Relaxed structures: NiAu3In

Biaxial strain was applied to NiAu3In in the (100) plane. Positive strain is tensile. The atoms and the rest of the lattice relaxed, so that the only stress is the imposed one.

NiAu3In (I4mm), relaxed in PBEsol (VASP):
{"group": "I4mm", "cell": {"a": 3.107, "c": 17.049}, "sites": [["Au", "2a", 0, 0, 0.0145], ["Au", "2a", 0, 0, 0.1841], ["Au", "2a", 0, 0, 0.4076], ["In", "2a", 0, 0, 0.7957], ["Ni", "2a", 0, 0, 0.5981]]}

NiAu3In (I4mm), -2% biaxial strain in the (100) plane, relaxed in r2SCAN (VASP):
{"group": "Imm2", "cell": {"a": 3.068, "b": 3.261, "c": 16.909}, "sites": [["Au", "2a", 0, 0, 0.593], ["Au", "2a", 0, 0, 0.8156], ["Au", "2a", 0, 0, 0.9853], ["In", "2a", 0, 0, 0.2045], ["Ni", "2a", 0, 0, 0.4016]]}

NiAu3In (I4mm), -2% biaxial strain in the (100) plane, relaxed in PBEsol (VASP):
{"group": "Imm2", "cell": {"a": 3.045, "b": 3.238, "c": 16.706}, "sites": [["Au", "2a", 0, 0, 0.5924], ["Au", "2a", 0, 0, 0.8154], ["Au", "2a", 0, 0, 0.986], ["In", "2a", 0, 0, 0.2043], ["Ni", "2a", 0, 0, 0.4019]]}

NiAu3In (I4mm), -1% biaxial strain in the (100) plane, relaxed in r2SCAN (VASP):
{"group": "Imm2", "cell": {"a": 3.099, "b": 3.196, "c": 17.082}, "sites": [["Au", "2b", 0, 0.5, 0.593], ["Au", "2b", 0, 0.5, 0.8159], ["Au", "2b", 0, 0.5, 0.985], ["In", "2b", 0, 0.5, 0.2045], ["Ni", "2b", 0, 0.5, 0.4017]]}

NiAu3In (I4mm), -1% biaxial strain in the (100) plane, relaxed in PBEsol (VASP):
{"group": "Imm2", "cell": {"a": 3.076, "b": 3.173, "c": 16.877}, "sites": [["Au", "2a", 0, 0, 0.5924], ["Au", "2a", 0, 0, 0.8157], ["Au", "2a", 0, 0, 0.9857], ["In", "2a", 0, 0, 0.2043], ["Ni", "2a", 0, 0, 0.4019]]}

NiAu3In (I4mm), +1% biaxial strain in the (100) plane, relaxed in r2SCAN (VASP):
{"group": "Imm2", "cell": {"a": 3.075, "b": 3.162, "c": 17.427}, "sites": [["Au", "2a", 0, 0, 0.0153], ["Au", "2a", 0, 0, 0.1837], ["Au", "2a", 0, 0, 0.4071], ["In", "2a", 0, 0, 0.7956], ["Ni", "2a", 0, 0, 0.5982]]}

NiAu3In (I4mm), +1% biaxial strain in the (100) plane, relaxed in PBEsol (VASP):
{"group": "Imm2", "cell": {"a": 3.05, "b": 3.138, "c": 17.217}, "sites": [["Au", "2a", 0, 0, 0.0147], ["Au", "2a", 0, 0, 0.1839], ["Au", "2a", 0, 0, 0.4077], ["In", "2a", 0, 0, 0.7958], ["Ni", "2a", 0, 0, 0.598]]}

NiAu3In (I4mm), +2% biaxial strain in the (100) plane, relaxed in r2SCAN (VASP):
{"group": "Imm2", "cell": {"a": 3.02, "b": 3.193, "c": 17.6}, "sites": [["Au", "2a", 0, 0, 0.0154], ["Au", "2a", 0, 0, 0.1836], ["Au", "2a", 0, 0, 0.4072], ["In", "2a", 0, 0, 0.7957], ["Ni", "2a", 0, 0, 0.5982]]}

NiAu3In (I4mm), +2% biaxial strain in the (100) plane, relaxed in PBEsol (VASP):
{"group": "Imm2", "cell": {"a": 2.997, "b": 3.169, "c": 17.388}, "sites": [["Au", "2b", 0, 0.5, 0.0148], ["Au", "2b", 0, 0.5, 0.1838], ["Au", "2b", 0, 0.5, 0.4077], ["In", "2b", 0, 0.5, 0.7958], ["Ni", "2b", 0, 0.5, 0.598]]}

NiAu3In (I4mm), +2% biaxial strain in the (100) plane, other dimensions held, relaxed in r2SCAN (VASP):
{"group": "Imm2", "cell": {"a": 3.13, "b": 3.193, "c": 17.6}, "sites": [["Au", "2b", 0, 0.5, 0.0158], ["Au", "2b", 0, 0.5, 0.1825], ["Au", "2b", 0, 0.5, 0.4082], ["In", "2b", 0, 0.5, 0.7957], ["Ni", "2b", 0, 0.5, 0.5978]]}

NiAu3In (I4mm), +2% biaxial strain in the (100) plane, other dimensions held, relaxed in PBEsol (VASP):
{"group": "Imm2", "cell": {"a": 3.107, "b": 3.169, "c": 17.388}, "sites": [["Au", "2a", 0, 0, 0.0151], ["Au", "2a", 0, 0, 0.1827], ["Au", "2a", 0, 0, 0.4089], ["In", "2a", 0, 0, 0.7958], ["Ni", "2a", 0, 0, 0.5975]]}
